Relaxed structures: MoRu3Al2

Films of MoRu3Al2 were cut with (110) or (101) faces. Each has the bulk's composition, and bare surfaces. Indices refer to the conventional cell of the ordered crystal (P4/mmm). On the cubic axes of the simpler crystal in which Al and Mo aren't told apart, (110) is of the type {110} and (101) is of the type {310}. The in-plane lattice was held at the bulk's, and all atoms relaxed.

The (110) surface of MoRu3Al2 (P4/mmm), 8.4 Å film, relaxed in PBEsol:
24
Lattice="9.1513 0 0 0 4.223 0 0 0 19.3345" pbc="T T F"
Mo 0 2.112 6.42
Al 3.066 2.112 6.443
Al 6.085 2.112 6.443
Ru 4.576 0 6.514
Ru 1.53 0 6.608
Ru 7.621 0 6.608
Mo 0 0 8.54
Al 3.147 0 8.609
Al 6.004 0 8.609
Ru 1.512 2.112 8.618
Ru 4.576 2.112 8.611
Ru 7.639 2.112 8.618
Ru 1.512 0 10.716
Ru 4.576 0 10.723
Ru 7.639 0 10.716
Al 3.147 2.112 10.726
Al 6.004 2.112 10.726
Mo 0 2.112 10.795
Ru 1.53 2.112 12.726
Ru 7.621 2.112 12.726
Ru 4.576 2.112 12.821
Mo 0 0 12.914
Al 3.066 0 12.891
Al 6.085 0 12.891

The (101) surface of MoRu3Al2 (P4/mmm), 8.5 Å film, relaxed in r2SCAN:
18
Lattice="9.6229 0 0 0 3.0047 0 0 0 20.6232" pbc="T T F"
Al 5.647 0 6.678
Ru 1.022 1.502 6.746
Mo 8.836 0 7.371
Ru 3.832 1.502 7.438
Ru 6.809 1.502 8.361
Al 2.072 0 8.503
Al 4.797 0 9.302
Ru 0.081 1.502 9.362
Mo 7.771 0 10.312
Ru 2.959 1.502 10.312
Al 1.122 0 11.321
Ru 5.837 1.502 11.262
Al 3.847 0 12.121
Ru 8.733 1.502 12.262
Ru 2.087 1.502 13.186
Mo 6.705 0 13.252
Al 0.272 0 13.945
Ru 4.897 1.502 13.877

The (101) surface of MoRu3Al2 (P4/mmm), 8.5 Å film, relaxed in PBEsol:
18
Lattice="9.6262 0 0 0 2.9861 0 0 0 20.6232" pbc="T T F"
Al 5.65 0 6.672
Ru 1 1.493 6.765
Mo 8.812 0 7.412
Ru 3.826 1.493 7.446
Ru 6.791 1.493 8.378
Al 2.064 0 8.5
Al 4.799 0 9.307
Ru 0.086 1.493 9.376
Mo 7.774 0 10.312
Ru 2.961 1.493 10.312
Ru 5.835 1.493 11.248
Al 1.122 0 11.316
Al 3.857 0 12.124
Ru 8.757 1.493 12.246
Mo 6.735 0 13.211
Ru 2.095 1.493 13.177
Ru 4.921 1.493 13.858
Al 0.271 0 13.952
